Relaxed structures: Hf4Mo2BN

In Hf4Mo2BN, every Mo atom was replaced by Cr, Ru or W. Each began in the structure of Hf4Mo2BN, and the atoms and the lattice relaxed within its symmetry.

Hf4Ru2BN (P-3m1), held on the lattice of Hf4Mo2BN, relaxed in PBE (VASP):
{"group": "P-3m1", "cell": {"a": 3.194, "c": 14.534}, "sites": [["B", "1a", 0, 0, 0], ["Hf", "2d", "1/3", "2/3", 0.5953], ["Hf", "2d", "1/3", "2/3", 0.8916], ["N", "1b", 0, 0, 0.5], ["Ru", "2d", "1/3", "2/3", 0.2577]]}
